Computed properties of CaZnZr2O6 (P4/mmm)

CaZnZr2O6 was built from CaZnTi2O6 (P4/mmm; itself made from CaMnO3 by substitution) by replacing Ti by Zr.

Method
VASP relaxed the cell in PBEsol, with PBE PAW potentials (O, Ca_sv, Zn, Zr_sv), a 520 eV cutoff, Gaussian smearing of 0.1 eV. A copy was also relaxed with the machine-learned potential MACE-MPA-0.

Computing times, on virtual CPUs of a shared server
Method | k-points | One run
PBEsol (VASP) | 8×8×4 | 3.4 min on 1 CPU
MACE-MPA-0 | n/a | under 1 s on 1 CPU
One run is the wall time to compute the 10-atom cell from scratch, at fixed geometry with those k-points, plus any analysis of its bands, orbitals and charges, which differs between methods.

A machine-learned potential finds that this structure, once disturbed, distorts and gains at least 393 meV per atom.

Properties
Formation energy (eV/atom): PBEsol gives −2.586, MACE-MPA-0 gives −2.601
Volume per atom (Å³): PBEsol gives 13.65, MACE-MPA-0 gives 14.26

It has no band gap in PBEsol, and the states at the Fermi level are mainly O p.

Stability
At 0 K, MACE-MPA-0 finds it unstable, with imaginary vibration at the zone centre (down to 185i cm⁻¹).

Structure
The crystal is tetragonal (P4/mmm). Its primitive cell in extended XYZ format, in Å:
10
Lattice="4.0845 0 0 0 4.0845 0 0 0 8.1799" pbc="T T T"
O 0 0 0
O 2.042 0 6.201
O 0 2.042 6.201
O 0 0 4.09
O 2.042 0 1.979
O 0 2.042 1.979
Ca 2.042 2.042 0
Zr 0 0 6.126
Zr 0 0 2.054
Zn 2.042 2.042 4.09